Relaxed structures: HfZrSi2O8

Hydrostatic pressure was applied to HfZrSi2O8. The atoms and the lattice relaxed at each pressure.

HfZrSi2O8 (Amm2), unstable to distortion according to a learned potential, relaxed in PBE+D3(BJ) (VASP):
{"group": "Amm2", "cell": {"a": 3.629, "b": 6.02, "c": 12.202}, "sites": [["Hf", "2a", 0, 0, 0.5309], ["O", "2b", 0.5, 0, 0.0958], ["O", "2b", 0.5, 0, 0.2928], ["O", "2b", 0.5, 0, 0.598], ["O", "2b", 0.5, 0, 0.7947], ["O", "4d", 0, 0.244, 0.4298], ["O", "4d", 0, 0.2486, 0.6776], ["Si", "4e", 0.5, 0.2498, 0.2246], ["Zr", "2a", 0, 0, 0.0237]]}

HfZrSi2O8 (Amm2), at 1.5 GPa, relaxed in PBE+D3(BJ) (VASP):
{"group": "Amm2", "cell": {"a": 3.614, "b": 6.035, "c": 11.848}, "sites": [["Hf", "2a", 0, 0, 0.5288], ["O", "2b", 0.5, 0, 0.0947], ["O", "2b", 0.5, 0, 0.297], ["O", "2b", 0.5, 0, 0.5988], ["O", "2b", 0.5, 0, 0.8002], ["O", "4d", 0, 0.2427, 0.4247], ["O", "4d", 0, 0.2487, 0.6786], ["Si", "4e", 0.5, 0.2498, 0.2272], ["Zr", "2a", 0, 0, 0.0195]]}

HfZrSi2O8 (Amm2), at 3 GPa, relaxed in PBE+D3(BJ) (VASP):
{"group": "Amm2", "cell": {"a": 3.596, "b": 6.053, "c": 11.585}, "sites": [["Hf", "2a", 0, 0, 0.5271], ["O", "2b", 0.5, 0, 0.0938], ["O", "2b", 0.5, 0, 0.3001], ["O", "2b", 0.5, 0, 0.5998], ["O", "2b", 0.5, 0, 0.8049], ["O", "4d", 0, 0.2412, 0.4208], ["O", "4d", 0, 0.2487, 0.6792], ["Si", "4e", 0.5, 0.2497, 0.2292], ["Zr", "2a", 0, 0, 0.0157]]}

HfZrSi2O8 (Amm2), at 6 GPa, relaxed in PBE+D3(BJ) (VASP):
{"group": "Amm2", "cell": {"a": 3.557, "b": 6.095, "c": 11.201}, "sites": [["Hf", "2a", 0, 0, 0.5239], ["O", "2b", 0.5, 0, 0.0934], ["O", "2b", 0.5, 0, 0.3055], ["O", "2b", 0.5, 0, 0.6015], ["O", "2b", 0.5, 0, 0.812], ["O", "4d", 0, 0.2397, 0.4151], ["O", "4d", 0, 0.2488, 0.6796], ["Si", "4e", 0.5, 0.249, 0.2323], ["Zr", "2a", 0, 0, 0.0097]]}
